Crystal record: Sn4Se5S (C2/m)

The starting structure is a calculated one from the Alexandria database (agm003656266).

PBEsol: plane-wave DFT (GPAW), gave the structure
HSE06: hybrid DFT (VASP), at the PBEsol geometry
MACE-MPA-0: machine-learned potential, relaxed for itself
r2SCAN: meta-GGA DFT (VASP), relaxed for itself

Computing times, on virtual CPUs of a shared Intel Xeon server
Method | k-points | One run
PBEsol (GPAW) | 8×4×8 | 4.6 min on 8 CPUs
r2SCAN-L (VASP) | 8×4×8 | not given
r2SCAN (VASP) | 8×4×8 | not given
HSE06 (VASP) | 8×4×8 | not given
MACE-MPA-0 | n/a | under 1 s on 1 CPU
One run is the wall time to compute the 10-atom cell from scratch, at fixed geometry with those k-points, plus any analysis of its bands, orbitals and charges, which differs between methods. HSE06 (VASP) takes its exact exchange from every second k-point along each axis.

The formation energy's elemental references include the S8 molecule. HSE06 tends to make a metal's bands too wide and its moments too large, so a GGA is often nearer to measurement. The density of states is a broadened average over interpolated bands, and can be 20% or more from the value at the Fermi level itself.

The crystal is monoclinic (C2/m). Its primitive cell in POSCAR format:
Sn4Se5S
1.0
0 3.8578 0
-1.7513 0 8.0538
8.5757 -1.9289 -0.1209
S Se Sn
1 5 4
Direct
0 0.5 0
0 0 0
0.3313 0.6642 0.6625
0.6687 0.3358 0.3375
0.3319 0.1887 0.6638
0.6681 0.8113 0.3362
0.1671 0.5775 0.3342
0.8329 0.4225 0.6658
0.4932 0.24 0.9865
0.5068 0.76 0.0135

Property | Method and value
Formation energy (eV/atom) | PBEsol gives −0.360, MACE-MPA-0 gives −0.345, r2SCAN gives −0.373
Volume per atom (Å³) | PBEsol gives 26.56, MACE-MPA-0 gives 28.39, r2SCAN gives 27.67
Bulk modulus (GPa) | MACE-MPA-0 gives 25
Density of states at E_F (states/eV per atom) | PBEsol gives 0.32, HSE06 gives 0.23, r2SCAN gives 0.30

It has no band gap in PBEsol, and the states at the Fermi level are mainly Se p and Sn s. It has none in HSE06 either.

At 0 K, MACE-MPA-0 finds a vibration that is very soft or unstable.